Relaxed structures: Ca3Zn8In3

In Ca3Zn8In3, one In atom in 6 (8-fold site) was replaced by Si, Ga or Cd. All runs used one cell of 28 atoms, in which the atoms and the lattice relaxed.

Ca3Zn8In3 (C2/m), relaxed in r2SCAN:
{"group": "C2/m", "cell": {"a": 13.939, "b": 9.803, "c": 4.374, "beta": 108.26}, "sites": [["Ca", "2a", 0, 0, 0], ["Ca", "4i", 0.1979, 0.5, 0.6981], ["In", "2b", 0, 0.5, 0], ["In", "4h", 0, 0.2801, 0.5], ["Zn", "8j", 0.1509, 0.2657, 0.1506], ["Zn", "8j", 0.1695, 0.1293, 0.669]]}

Ca3Zn8In3 (C2/m), relaxed in PBEsol:
{"group": "C2/m", "cell": {"a": 13.841, "b": 9.703, "c": 4.344, "beta": 108.25}, "sites": [["Ca", "2a", 0, 0, 0], ["Ca", "4i", 0.1976, 0.5, 0.6978], ["In", "2b", 0, 0.5, 0], ["In", "4h", 0, 0.2798, 0.5], ["Zn", "8j", 0.1501, 0.2666, 0.1498], ["Zn", "8j", 0.1701, 0.1291, 0.6697]]}

Ca3Zn8In3 (C2/m), relaxed in r2SCAN+D3(BJ):
{"group": "C2/m", "cell": {"a": 13.837, "b": 9.71, "c": 4.341, "beta": 108.25}, "sites": [["Ca", "2a", 0, 0, 0], ["Ca", "4i", 0.1979, 0.5, 0.698], ["In", "2b", 0, 0.5, 0], ["In", "4h", 0, 0.2799, 0.5], ["Zn", "8j", 0.1503, 0.2662, 0.1501], ["Zn", "8j", 0.1697, 0.1293, 0.6694]]}

Ca3Zn8In3 (C2/m), relaxed in HISS:
{"group": "C2/m", "cell": {"a": 14.062, "b": 9.879, "c": 4.422, "beta": 108.23}, "sites": [["Ca", "2a", 0, 0, 0], ["Ca", "4i", 0.198, 0.5, 0.6982], ["In", "2b", 0, 0.5, 0], ["In", "4h", 0, 0.2815, 0.5], ["Zn", "8j", 0.1473, 0.2688, 0.1472], ["Zn", "8j", 0.1696, 0.1308, 0.6694]]}

Ca3Zn8In3 (C2/m), relaxed in HSE06:
{"group": "C2/m", "cell": {"a": 14.102, "b": 9.92, "c": 4.436, "beta": 108.25}, "sites": [["Ca", "2a", 0, 0, 0], ["Ca", "4i", 0.1978, 0.5, 0.698], ["In", "2b", 0, 0.5, 0], ["In", "4h", 0, 0.2815, 0.5], ["Zn", "8j", 0.1482, 0.2682, 0.1479], ["Zn", "8j", 0.1695, 0.1301, 0.6691]]}

Si substituting for In (8-fold site) in Ca3Zn8In3 (C2/m), 1 in 6, relaxed in r2SCAN:
28
Lattice="-2.1675 4.9237 6.5266 -2.1675 -4.9237 6.5266 8.6592 0 -0.0036" pbc="T T T"
Zn 2.16 -1.29 2.065
Zn 6.496 -1.263 2.224
Zn 2.171 1.244 2.202
Zn 6.488 1.276 2.224
Ca 4.314 -0.023 3.946
Ca 0.009 0.021 3.975
Zn 2.15 -2.322 4.49
Zn 6.502 -2.295 4.575
Zn 2.151 2.284 4.569
Zn 6.508 2.281 4.614
In -0.003 -2.153 6.526
In 4.327 -2.161 6.524
In -2.131 0.045 6.543
In 2.126 0.045 6.509
Si -0.003 2.236 6.526
In 4.327 2.184 6.524
Ca -2.155 4.914 6.538
Ca 2.149 4.914 6.514
Zn 2.146 2.281 8.434
Zn 2.152 -2.295 8.473
Zn -2.156 2.284 8.482
Zn -2.156 -2.322 8.562
Ca -0.015 0.021 9.077
Ca 4.34 -0.023 9.102
Zn 2.158 -1.263 10.824
Zn -2.176 1.244 10.85
Zn 2.166 1.276 10.824
Zn -2.165 -1.29 10.987

Si substituting for In (8-fold site) in Ca3Zn8In3 (C2/m), 1 in 6, relaxed in PBEsol:
28
Lattice="-2.1499 4.8821 6.4727 -2.1499 -4.8821 6.4727 8.5938 0 -0.0019" pbc="T T T"
Ca 0.009 -0.008 0.011
Zn 2.146 -1.269 2.053
Zn 6.449 -1.253 2.211
Zn 2.156 1.235 2.196
Zn 6.44 1.258 2.209
Ca 0.009 0.017 3.942
Ca 4.283 -0.019 3.918
Zn 2.138 -2.288 4.461
Zn 6.449 -2.268 4.548
Zn 2.129 2.258 4.55
Zn 6.462 2.256 4.584
In -0.001 -2.142 6.472
In 4.295 -2.138 6.471
In -2.108 0.039 6.488
In 2.105 0.039 6.457
Si -0.001 2.203 6.472
In 4.295 2.161 6.471
Ca 2.138 4.874 6.46
Zn 2.142 -2.268 8.395
Zn -2.132 2.258 8.394
Zn 2.129 2.256 8.359
Zn -2.141 -2.288 8.483
Ca -0.011 0.017 9.002
Ca 4.307 -0.019 9.024
Zn 2.142 -1.253 10.731
Zn -2.159 1.235 10.749
Zn 2.15 1.258 10.733
Zn -2.149 -1.269 10.891

Si substituting for In (8-fold site) in Ca3Zn8In3 (C2/m), 1 in 6, relaxed in r2SCAN+D3(BJ):
28
Lattice="-2.1505 4.8802 6.4769 -2.1505 -4.8802 6.4769 8.5941 0 -0.0027" pbc="T T T"
Ca 0.009 -0.008 0.012
Zn 2.144 -1.276 2.05
Zn 6.447 -1.252 2.208
Zn 2.156 1.233 2.188
Zn 6.439 1.264 2.21
Ca 0.009 0.018 3.942
Ca 4.282 -0.021 3.917
Zn 2.135 -2.293 4.461
Zn 6.453 -2.268 4.546
Zn 2.133 2.259 4.542
Zn 6.461 2.257 4.585
In -0.002 -2.137 6.476
In 4.295 -2.141 6.475
In -2.113 0.04 6.493
In 2.109 0.04 6.459
Si -0.002 2.21 6.476
In 4.295 2.162 6.475
Ca 2.137 4.872 6.464
Zn 2.138 -2.268 8.404
Zn -2.137 2.259 8.411
Zn 2.129 2.257 8.365
Zn -2.139 -2.293 8.491
Ca -0.013 0.018 9.01
Ca 4.308 -0.021 9.033
Zn 2.143 -1.252 10.742
Zn 2.151 1.264 10.74
Zn -2.16 1.233 10.764
Zn -2.148 -1.276 10.902

Si substituting for In (8-fold site) in Ca3Zn8In3 (C2/m), 1 in 6, relaxed in HSE06:
28
Lattice="-2.1962 4.9915 6.5906 -2.1962 -4.9915 6.5906 8.7781 0 -0.0022" pbc="T T T"
Ca 0.009 -0.008 0.011
Zn 2.192 -1.303 2.077
Zn 6.588 -1.289 2.247
Zn 2.203 1.269 2.228
Zn 6.578 1.298 2.246
Ca 0.008 0.025 4.018
Ca 4.375 -0.021 3.99
Zn 2.18 -2.33 4.572
Zn 6.591 -2.301 4.659
Zn 2.174 2.297 4.655
Zn 6.601 2.293 4.697
In -0.002 -2.178 6.59
In 4.387 -2.182 6.589
In -2.157 0.032 6.611
In 2.154 0.032 6.569
Si -0.002 2.238 6.59
In 4.387 2.197 6.589
Ca 2.184 4.984 6.579
Zn 2.184 -2.301 8.519
Zn -2.178 2.297 8.525
Zn 2.174 2.293 8.481
Zn -2.184 -2.33 8.608
Ca -0.012 0.025 9.162
Ca 4.399 -0.021 9.188
Zn 2.187 -1.289 10.93
Zn 2.196 1.298 10.932
Zn -2.206 1.269 10.952
Zn -2.196 -1.303 11.103

Ga substituting for In (8-fold site) in Ca3Zn8In3 (C2/m), 1 in 6, relaxed in r2SCAN:
28
Lattice="-2.1788 4.8756 6.5755 -2.1788 -4.8756 6.5755 8.7213 0 0.0021" pbc="T T T"
Zn 2.176 -1.293 2.134
Zn 6.541 -1.266 2.243
Zn 2.183 1.247 2.229
Zn 6.536 1.272 2.24
Ca 0.009 0.011 3.981
Ca 4.352 -0.012 3.969
Zn 2.177 -2.286 4.567
Zn 6.549 -2.276 4.613
Zn 2.168 2.264 4.619
Zn 6.561 2.263 4.644
In 0.002 -2.139 6.576
In 4.362 -2.115 6.577
In -2.13 0.048 6.584
In 2.133 0.048 6.568
Ga 0.002 2.177 6.576
In 4.362 2.15 6.577
Ca -2.167 4.866 6.582
Ca 2.17 4.866 6.57
Zn 2.175 -2.276 8.541
Zn -2.165 2.264 8.532
Zn 2.164 2.263 8.51
Zn -2.174 -2.286 8.585
Ca -0.005 0.011 9.171
Ca 4.373 -0.012 9.185
Zn 2.184 -1.266 10.911
Zn -2.18 1.247 10.923
Zn 2.188 1.272 10.914
Zn -2.173 -1.293 11.018

Ga substituting for In (8-fold site) in Ca3Zn8In3 (C2/m), 1 in 6, relaxed in PBEsol:
28
Lattice="-2.1628 4.8293 6.5247 -2.1628 -4.8293 6.5247 8.6609 0 0.0032" pbc="T T T"
Zn 2.163 -1.274 2.124
Zn 6.496 -1.254 2.233
Zn 2.168 1.236 2.222
Zn 6.492 1.255 2.229
Ca 4.322 -0.009 3.942
Ca 0.008 0.009 3.952
Zn 2.164 -2.252 4.54
Zn 6.502 -2.246 4.588
Zn 2.151 2.236 4.596
Zn 6.517 2.235 4.615
In 0.002 -2.124 6.526
In 4.333 -2.097 6.527
In -2.113 0.042 6.533
In 2.118 0.042 6.518
In 4.333 2.128 6.527
Ga 0.002 2.152 6.526
Ca -2.153 4.821 6.532
Ca 2.158 4.821 6.519
Zn 2.149 2.235 8.439
Zn -2.159 -2.252 8.511
Zn 2.164 -2.246 8.466
Zn -2.147 2.236 8.455
Ca -0.004 0.009 9.099
Ca 4.343 -0.009 9.112
Zn 2.169 -1.254 10.822
Zn -2.163 1.236 10.829
Zn 2.174 1.255 10.825
Zn -2.158 -1.274 10.927

Ga substituting for In (8-fold site) in Ca3Zn8In3 (C2/m), 1 in 6, relaxed in r2SCAN+D3(BJ):
28
Lattice="-2.1621 4.8303 6.5251 -2.1621 -4.8303 6.5251 8.656 0 0.0025" pbc="T T T"
Zn 2.161 -1.278 2.12
Zn 6.492 -1.255 2.229
Zn 2.167 1.237 2.217
Zn 6.488 1.26 2.227
Ca 4.32 -0.01 3.939
Ca 0.008 0.009 3.951
Zn 2.161 -2.258 4.538
Zn 6.499 -2.248 4.586
Zn 2.149 2.239 4.594
Zn 6.513 2.239 4.616
In 0.002 -2.123 6.526
In 4.33 -2.097 6.527
In -2.113 0.043 6.534
In 2.116 0.043 6.518
In 4.33 2.128 6.527
Ga 0.002 2.154 6.526
Ca -2.152 4.822 6.532
Ca 2.156 4.822 6.519
Zn 2.147 2.239 8.438
Zn -2.157 -2.258 8.513
Zn 2.161 -2.248 8.468
Zn -2.146 2.239 8.458
Ca -0.005 0.009 9.1
Ca 4.34 -0.01 9.115
Zn 2.168 -1.255 10.825
Zn -2.163 1.237 10.834
Zn 2.172 1.26 10.827
Zn -2.157 -1.278 10.931

Ga substituting for In (8-fold site) in Ca3Zn8In3 (C2/m), 1 in 6, relaxed in HSE06:
28
Lattice="-2.2053 4.9383 6.6491 -2.2053 -4.9383 6.6491 8.8451 0 0.0079" pbc="T T T"
Zn 2.21 -1.308 2.161
Zn 6.636 -1.291 2.273
Zn 2.216 1.273 2.259
Zn 6.631 1.293 2.271
Ca 0.01 0.009 4.028
Ca 4.417 -0.008 4.02
Zn 2.212 -2.291 4.658
Zn 6.643 -2.279 4.705
Zn 2.197 2.272 4.714
Zn 6.66 2.271 4.736
In 2.169 0.036 6.643
Ca 2.209 4.932 6.647
In 0.006 -2.158 6.651
In 4.429 -2.131 6.655
In -2.157 0.036 6.659
Ga 0.006 2.182 6.651
In 4.429 2.162 6.655
Ca -2.197 4.932 6.655
Zn -2.2 -2.291 8.644
Zn 2.214 -2.279 8.605
Zn -2.185 2.272 8.589
Zn 2.197 2.271 8.574
Ca 0.002 0.009 9.274
Ca 4.44 -0.008 9.29
Zn 2.221 -1.291 11.037
Zn -2.204 1.273 11.043
Zn 2.226 1.293 11.039
Zn -2.199 -1.308 11.141

Cd substituting for In (8-fold site) in Ca3Zn8In3 (C2/m), 1 in 6, relaxed in r2SCAN:
28
Lattice="-2.1852 4.8402 6.6442 -2.1852 -4.8402 6.6442 8.7839 0 0.0142" pbc="T T T"
Zn 2.198 -1.278 2.267
Zn 6.592 -1.272 2.281
Zn 2.198 1.264 2.273
Zn 6.591 1.259 2.273
Ca 0.006 0.01 4.016
Ca 4.394 0 4.02
Zn 2.206 -2.255 4.682
Zn 6.593 -2.27 4.675
Zn 2.188 2.261 4.688
Zn 6.61 2.257 4.694
In 0.011 -2.125 6.648
In -2.173 0.018 6.639
Cd 0.011 2.135 6.648
Ca -2.17 4.833 6.643
In 4.403 -2.118 6.655
In 2.195 0.018 6.657
In 4.403 2.139 6.655
Ca 2.192 4.833 6.653
Zn -2.185 -2.255 8.614
Zn 2.212 -2.27 8.634
Zn -2.166 2.261 8.607
Zn 2.196 2.257 8.616
Ca 0.016 0.01 9.28
Ca 4.411 0 9.289
Zn -2.177 -1.278 11.029
Zn 2.213 -1.272 11.029
Zn -2.176 1.264 11.023
Zn 2.215 1.259 11.037

Cd substituting for In (8-fold site) in Ca3Zn8In3 (C2/m), 1 in 6, relaxed in PBEsol:
28
Lattice="-2.1704 4.7925 6.5917 -2.1704 -4.7925 6.5917 8.7232 0 0.0138" pbc="T T T"
Zn 2.183 -1.263 2.253
Zn 6.546 -1.26 2.271
Zn 6.545 1.246 2.264
Zn 2.182 1.252 2.267
Ca 0.005 0.009 3.986
Ca 4.364 0.001 3.991
Zn 2.191 -2.224 4.651
Zn 6.548 -2.238 4.652
Zn 2.171 2.231 4.663
Zn 6.566 2.228 4.666
In 0.01 -2.111 6.595
In 4.372 -2.099 6.602
In -2.153 0.018 6.587
In 2.174 0.018 6.604
Cd 0.01 2.112 6.595
In 4.372 2.116 6.602
Ca -2.155 4.783 6.591
Ca 2.176 4.783 6.6
Zn -2.17 -2.224 8.539
Zn -2.151 2.231 8.528
Zn 2.179 2.228 8.538
Zn 2.196 -2.238 8.553
Ca 0.016 0.009 9.204
Ca 4.38 0.001 9.213
Zn -2.162 -1.263 10.938
Zn 2.198 -1.26 10.933
Zn 2.199 1.246 10.94
Zn -2.161 1.252 10.923

Cd substituting for In (8-fold site) in Ca3Zn8In3 (C2/m), 1 in 6, relaxed in r2SCAN+D3(BJ):
28
Lattice="-2.1702 4.7947 6.5912 -2.1702 -4.7947 6.5912 8.7208 0 0.0133" pbc="T T T"
Zn 2.182 -1.266 2.251
Zn 6.545 -1.26 2.264
Zn 6.544 1.248 2.257
Zn 2.182 1.253 2.26
Ca 0.005 0.01 3.983
Ca 4.364 0 3.987
Zn 2.19 -2.229 4.649
Zn 6.545 -2.243 4.644
Zn 2.172 2.235 4.657
Zn 6.561 2.231 4.661
In 0.01 -2.106 6.595
In 4.37 -2.097 6.601
In -2.156 0.017 6.588
In 2.176 0.017 6.601
Cd 0.01 2.112 6.595
In 4.37 2.116 6.601
Ca -2.155 4.786 6.59
Ca 2.175 4.786 6.599
Zn -2.17 -2.229 8.54
Zn -2.152 2.235 8.532
Zn 2.18 2.231 8.541
Zn 2.195 -2.243 8.558
Ca 0.015 0.01 9.206
Ca 4.377 0 9.215
Zn -2.162 -1.266 10.938
Zn 2.196 -1.26 10.938
Zn 2.197 1.248 10.945
Zn -2.162 1.253 10.93

Cd substituting for In (8-fold site) in Ca3Zn8In3 (C2/m), 1 in 6, relaxed in HISS:
28
Lattice="-2.2108 4.8733 6.7064 -2.2108 -4.8733 6.7064 8.8905 0 0.0156" pbc="T T T"
Zn 2.225 -1.302 2.298
Zn 6.673 -1.298 2.307
Zn 2.225 1.289 2.3
Zn 6.671 1.28 2.297
Ca 0.007 0.01 4.054
Ca 4.449 0.002 4.058
Zn 6.673 -2.26 4.769
Zn 2.236 -2.242 4.775
Zn 6.692 2.248 4.789
Zn 2.214 2.252 4.784
In 0.012 -2.131 6.71
In 4.457 -2.123 6.718
In -2.202 0.013 6.699
In 2.226 0.013 6.722
Cd 0.012 2.138 6.71
In 4.457 2.143 6.718
Ca -2.197 4.868 6.705
Ca 2.221 4.868 6.715
Zn -2.212 -2.242 8.645
Zn 2.222 2.248 8.648
Zn -2.191 2.252 8.637
Zn 2.242 -2.26 8.667
Ca 0.017 0.01 9.367
Ca 4.465 0.002 9.378
Zn -2.201 -1.302 11.123
Zn 2.241 -1.298 11.129
Zn -2.201 1.289 11.121
Zn 2.243 1.28 11.139

Cd substituting for In (8-fold site) in Ca3Zn8In3 (C2/m), 1 in 6, relaxed in HSE06:
28
Lattice="-2.217 4.8925 6.7266 -2.217 -4.8925 6.7266 8.9185 0 0.0166" pbc="T T T"
Zn 2.232 -1.3 2.3
Zn 6.694 -1.296 2.314
Zn 2.232 1.287 2.306
Zn 6.692 1.279 2.304
Ca 0.007 0.009 4.069
Ca 4.463 0.002 4.075
Zn 2.243 -2.255 4.777
Zn 6.695 -2.273 4.774
Zn 2.221 2.265 4.787
Zn 6.714 2.261 4.793
In 0.013 -2.142 6.731
In 4.472 -2.131 6.739
In -2.206 0.014 6.72
In 2.231 0.014 6.742
Cd 0.013 2.148 6.731
In 4.472 2.15 6.739
Ca -2.204 4.887 6.726
Ca 2.23 4.887 6.736
Zn -2.218 -2.255 8.684
Zn 2.249 -2.273 8.704
Zn -2.196 2.265 8.674
Zn 2.23 2.261 8.685
Ca 0.018 0.009 9.393
Ca 4.48 0.002 9.404
Zn -2.207 -1.3 11.162
Zn 2.249 -1.296 11.164
Zn -2.207 1.287 11.155
Zn 2.251 1.279 11.174
